Relaxed structures: KLiZnTe2

Films of KLiZnTe2 with (100) faces were cut to different thicknesses. Each has the bulk's composition, and bare surfaces. Indices refer to the conventional cell of the ordered crystal (C2/m). The in-plane lattice was held at the bulk's, and all atoms relaxed.

KLiZnTe2 (C2/m), relaxed in r2SCAN (VASP):
{"group": "C2/m", "cell": {"a": 14.404, "b": 4.434, "c": 11.067, "beta": 122.5}, "sites": [["K", "4i", 0.1769, 0, 0.1366], ["Li", "4i", 0.1457, 0.5, 0.4269], ["Te", "4i", 0.0516, 0.5, 0.8326], ["Te", "4i", 0.1631, 0, 0.5791], ["Zn", "4i", 0.0327, 0, 0.6817]]}

The (100) surface of KLiZnTe2 (C2/m), 6.0 Å film, relaxed in PBEsol (GPAW):
10
Lattice="10.9237 0 0 0 4.3839 0 0 0 17.2632" pbc="T T F"
Li 8.441 0 6.375
Te 9.89 2.192 6.619
K 2.572 2.192 7.051
Te 6.045 0 7.697
Zn 7.653 2.192 8.155
Zn 10.806 2.192 9.108
Te 1.491 0 9.566
K 4.964 2.192 10.212
Te 8.569 2.192 10.644
Li 10.018 0 10.889

The (100) surface of KLiZnTe2 (C2/m), 6.0 Å film, relaxed in r2SCAN (VASP):
10
Lattice="11.0681 0 0 0 4.4335 0 0 0 17.2632" pbc="T T F"
Li 8.561 0 6.38
Te 9.994 2.217 6.606
K 2.628 2.217 7.024
Te 6.136 0 7.686
Zn 7.742 2.217 8.165
Zn 10.961 2.217 9.098
Te 1.499 0 9.577
K 5.007 2.217 10.239
Te 8.709 2.217 10.657
Li 10.142 0 10.883

The (100) surface of KLiZnTe2 (C2/m), 18.0 Å film, relaxed in PBEsol (GPAW):
30
Lattice="10.9237 0 0 0 4.3839 0 0 0 29.2702" pbc="T T F"
Te 8.964 2.192 6.439
Li 7.746 0 6.98
K 4.043 2.192 7.057
Te 1.612 0 8.055
Zn 0.051 2.192 8.116
Zn 7.609 2.192 8.748
Te 6.002 0 9.053
Li 0.194 0 10.348
Te 9.564 2.192 10.523
K 3.604 2.192 10.85
K 7.712 0 12.448
Te 1.696 0 12.686
Li 0.133 2.192 12.86
Te 5.356 2.192 14.014
Zn 3.832 0 14.259
Zn 0.315 0 15.011
Te 9.714 2.192 15.256
Li 4.014 2.192 16.41
Te 2.451 0 16.584
K 7.359 0 16.822
K 0.543 2.192 18.42
Te 5.507 2.192 18.747
Li 3.953 0 18.922
Te 9.069 0 20.217
Zn 7.462 2.192 20.522
Te 2.535 0 21.215
Zn 4.097 2.192 21.154
K 0.104 2.192 22.213
Li 7.325 0 22.29
Te 6.107 2.192 22.832

The (100) surface of KLiZnTe2 (C2/m), 18.0 Å film, relaxed in r2SCAN (VASP):
30
Lattice="11.0681 0 0 0 4.4335 0 0 0 29.2702" pbc="T T F"
Te 9.039 2.217 6.368
Li 7.864 0 6.928
K 4.081 2.217 6.984
Te 1.591 0 7.978
Zn 0.026 2.217 8.02
Zn 7.718 2.217 8.714
Te 6.096 0 8.995
Li 0.174 0 10.299
Te 9.697 2.217 10.488
K 3.661 2.217 10.802
K 7.796 0 12.435
Te 1.708 0 12.654
Li 0.152 2.217 12.833
Te 5.388 2.217 14.015
Zn 3.854 0 14.247
Zn 0.348 0 15.023
Te 9.882 2.217 15.255
Li 4.05 2.217 16.437
Te 2.494 0 16.616
K 7.474 0 16.835
K 0.541 2.217 18.468
Te 5.573 2.217 18.783
Li 4.028 0 18.971
Te 9.174 0 20.275
Zn 7.552 2.217 20.556
Te 2.611 0 21.292
Zn 4.175 2.217 21.25
Li 7.406 0 22.343
K 0.121 2.217 22.286
Te 6.232 2.217 22.902
